Computed properties of Sr2ScAuS6 (Fm-3m)

This crystal was built from Ba2ScAuO6 (Fm-3m) by replacing O by S, then replacing Ba by Sr.

Structure relaxed by r2SCAN in the program VASP. Also run on that structure: the hybrid HSE06 (VASP). Relaxed separately: PBEsol (VASP) and the machine-learned potential PET-OMat-S.

Computing times, on virtual CPUs of a shared Intel Xeon server
Method | k-points | One run
r2SCAN (VASP) | 6×6×6 | not given
r2SCAN (GPAW) | 6×6×6 | 3.1 min on 6 CPUs
PBEsol (VASP) | 6×6×6 | not given
HSE06 (VASP) | 6×6×6 | not given
PET-OMat-S | n/a | under 1 s on 1 CPU
One run is the wall time to compute the 10-atom cell from scratch, at fixed geometry with those k-points, plus any analysis of its bands, orbitals and charges, which differs between methods. HSE06 (VASP) takes its exact exchange from every second k-point along each axis.

A machine-learned potential finds that this structure, once disturbed, distorts and gains at least 230 meV per atom. The formation energy's elemental references include the S8 molecule. HSE06 tends to make a metal's bands too wide and its moments too large, so a GGA is often nearer to measurement. The density of states is a broadened average over interpolated bands, and can be 20% or more from the value at the Fermi level itself.

data_Sr2ScAuS6
_symmetry_space_group_name_H-M 'Fm-3m'
_symmetry_Int_Tables_number 225
_cell_length_a 9.756
_cell_length_b 9.756
_cell_length_c 9.756
_cell_angle_alpha 90
_cell_angle_beta 90
_cell_angle_gamma 90
loop_
_atom_site_label
_atom_site_fract_x
_atom_site_fract_y
_atom_site_fract_z
S1 0 0 0.2451
Sc1 0 0 0.5
Sr1 0.25 0.25 0.25
Au1 0 0 0

At 0 K, PET-OMat-S finds it unstable, with imaginary vibration at the zone centre (down to 138i cm⁻¹).

Property | r2SCAN | HSE06 | PBEsol | PET-OMat-S
Formation energy (eV/atom) | −1.159 | n/a | −1.018 | −0.969
Volume per atom (Å³) | 23.22 | n/a | 22.56 | 23.54
Density of states at E_F (states/eV per atom) | 0.54 | 0.24 | 0.56 | n/a

It has no band gap in r2SCAN, and the states at the Fermi level are mainly S p. It has none in HSE06 either.